Computed properties of BaZrSn2O7 (Imma)

This crystal was built from BaHfGe2O7 (Imma; itself made from La2Sn2O7 by substitution) by replacing Hf by Zr, then replacing Ge by Sn.

The geometry is from PBEsol (VASP, 520 eV cutoff) under symmetry constraints. Single-point runs followed with the hybrid HSE06@PBE (GPAW). Values from the machine-learned potential SevenNet-l3i5+D3(BJ) follow a separate relaxation.

Computing times, on virtual CPUs of a shared server
Method | k-points | One run
PBEsol (VASP) | 4×4×4 | not given
HSE06@PBE (GPAW) | 2×2×2 | 6 min on 6 CPUs
SevenNet-l3i5+D3(BJ) | n/a | 1.3 s on 1 CPU
One run is the wall time to compute the 22-atom cell from scratch, at fixed geometry with those k-points, plus any analysis of its bands, orbitals and charges, which differs between methods.

A machine-learned potential finds that this structure, once disturbed, distorts and gains at least 47 meV per atom.

The crystal is orthorhombic (Imma). Its primitive cell in extended XYZ format, in Å:
22
Lattice="-3.763 3.6175 5.4238 3.763 -3.6175 5.4238 3.763 3.6175 -5.4238" pbc="T T T"
O 0 1.809 1.875
O 3.763 1.809 3.549
O 0 1.809 4.606
O 0 5.426 1.954
O 5.271 -0.133 1.477
O 2.255 -0.133 1.477
O 1.508 0.133 6.901
O 2.255 3.75 1.477
O 3.763 -1.809 3.47
O 2.255 3.485 -1.477
O 1.508 3.75 3.947
O 3.763 1.809 0.818
O 1.508 -0.133 3.947
O -1.508 3.75 3.947
Sn 1.882 1.809 -2.712
Sn 0 0 5.424
Sn 1.882 -1.809 2.712
Sn 3.763 0 0
Ba 0 0 0
Ba 0 3.617 0
Zr 1.882 1.809 2.712
Zr -1.882 1.809 2.712

At 0 K, SevenNet-l3i5+D3(BJ) finds it unstable, with imaginary vibration at the zone centre (down to 162i cm⁻¹).

Method | Band gap (eV) | Formation energy (eV/atom) | Volume per atom (Å³) | Harmonic-mean electron mass (m_e)
PBEsol | 2.32 | −2.382 | 13.42 | 0.334
HSE06@PBE | 3.93 | n/a | n/a | n/a
SevenNet-l3i5+D3(BJ) | n/a | −2.353 | 13.68 | n/a

In PBEsol the gap is direct; the valence edge is mainly O p; the conduction edge is mainly Sn s and O s.